Computed properties of Fe2SN3 (Pm)

Fe2SN3 was modelled from FeN2 (Pnnm) by replacing 25% of the N by S in an ordered pattern.

The geometry is from PBEsol (our DFT code, 420 eV cutoff) under symmetry constraints. Values from the hybrid HSE06 (our DFT code) and the machine-learned potential MACE-MPA-0 follow a separate relaxation.

Computing times, on virtual CPUs of a shared AMD EPYC server
Method | k-points | One run
PBEsol (our DFT code) | 9×8×14 | 2.2 min on 1 CPU
r2SCAN (our DFT code) | 9×8×14 | 2.2 min on 1 CPU
MS1 (VASP) | 9×8×14 | not given
HSE06 (our DFT code) | 9×8×13 | 1.9 min on 8 CPUs
HSE06 (VASP) | 5×4×8 | not given
MACE-MPA-0 | n/a | under 1 s on 1 CPU
PBEsol+DMFT (w2dynamics) | 14×8×8 | not given
One run is the wall time to compute the 6-atom cell from scratch, at fixed geometry with those k-points, plus any analysis of its bands, orbitals and charges, which differs between methods. DMFT's k-points and times are for primitive cells, which can have fewer atoms, and one run covers its bands and all the iterations of its loop.

A machine-learned potential finds that this structure, once disturbed, distorts and gains at least 13 meV per atom. The formation energy's elemental references include the S8 molecule. HSE06 tends to make a metal's bands too wide and its moments too large, so a GGA is often nearer to measurement. The density of states is a broadened average over interpolated bands, and can be 20% or more from the value at the Fermi level itself. The spins were started parallel, and another order may lie lower.

The crystal is monoclinic (Pm). Its primitive cell in JSON:
{"lattice_angstrom": [[4.0015, 0.0251, 0.0], [0.0298, 4.8357, 0.0], [0.0, 0.0, 2.6895]], "species": ["S", "N", "N", "N", "Fe", "Fe"], "fractional": [[0.1451, 0.3918, 0.0], [0.8383, 0.6199, 0.0], [0.6294, 0.0818, 0.5], [0.3746, 0.9056, 0.5], [0.9912, 0.986, 0.0], [0.5214, 0.5147, 0.5]]}

Property | Method and value
Formation energy (eV/atom) | PBEsol gives −0.026, MACE-MPA-0 gives 0.239
Spin moment per atom (μB) | PBEsol gives 0.11, HSE06 gives 0.25
Volume per atom (Å³) | PBEsol gives 8.67, MACE-MPA-0 gives 9.39
Bulk modulus (GPa) | PBEsol gives 234, MACE-MPA-0 gives 91
Density of states within 0.4 eV of E_F (states/eV per atom) | PBEsol gives 0.55, HSE06 gives 0.20

It has no band gap in PBEsol, and the states at the Fermi level are mainly Fe d. It has none in HSE06 either. Local-orbital LDA in the program CP2K has no result, as it didn't converge within the allowed steps. Dynamical mean-field theory (PBEsol+DMFT in w2dynamics; U = 7.2 eV and J = 0.82 eV on Fe d; a static U of 6 eV on N p and 3 eV on S p) describes the paramagnet at 600 K. Such results depend on U and J, and some true Mott insulators stay metals. The paramagnet is a metal whose quasiparticles are damped, so its mass enhancement is rough. It has a mass enhancement of 2.1 and no large unscreened d moment.

At 0 K, PBEsol finds no imaginary vibration at the zone centre.